Relaxed structures: Tm2O2S

In Tm2O2S, every S atom was replaced by Se or Te. Each began in the structure of Tm2O2S, and the atoms and the lattice relaxed within its symmetry.

Tm2O2S (P-3m1), spin-polarized, relaxed in PBEsol:
{"group": "P-3m1", "cell": {"a": 3.713, "c": 6.455}, "sites": [["O", "2d", "1/3", "2/3", 0.63], ["S", "1a", 0, 0, 0], ["Tm", "2d", "1/3", "2/3", 0.2825]]}

Tm2O2Se (P-3m1), spin-polarized, relaxed in PBEsol:
{"group": "P-3m1", "cell": {"a": 3.736, "c": 6.783}, "sites": [["O", "2d", "1/3", "2/3", 0.6262], ["Se", "1a", 0, 0, 0], ["Tm", "2d", "1/3", "2/3", 0.2954]]}

Tm2O2Te (P-3m1), spin-polarized, relaxed in PBEsol:
{"group": "P-3m1", "cell": {"a": 3.738, "c": 7.555}, "sites": [["O", "2d", "1/3", "2/3", 0.6195], ["Te", "1a", 0, 0, 0], ["Tm", "2d", "1/3", "2/3", 0.3193]]}

Tm2O2Se (P-3m1), held on the lattice of Tm2O2S, spin-polarized, relaxed in PBEsol:
{"group": "P-3m1", "cell": {"a": 3.713, "c": 6.455}, "sites": [["O", "2d", "1/3", "2/3", 0.6297], ["Se", "1a", 0, 0, 0], ["Tm", "2d", "1/3", "2/3", 0.2902]]}
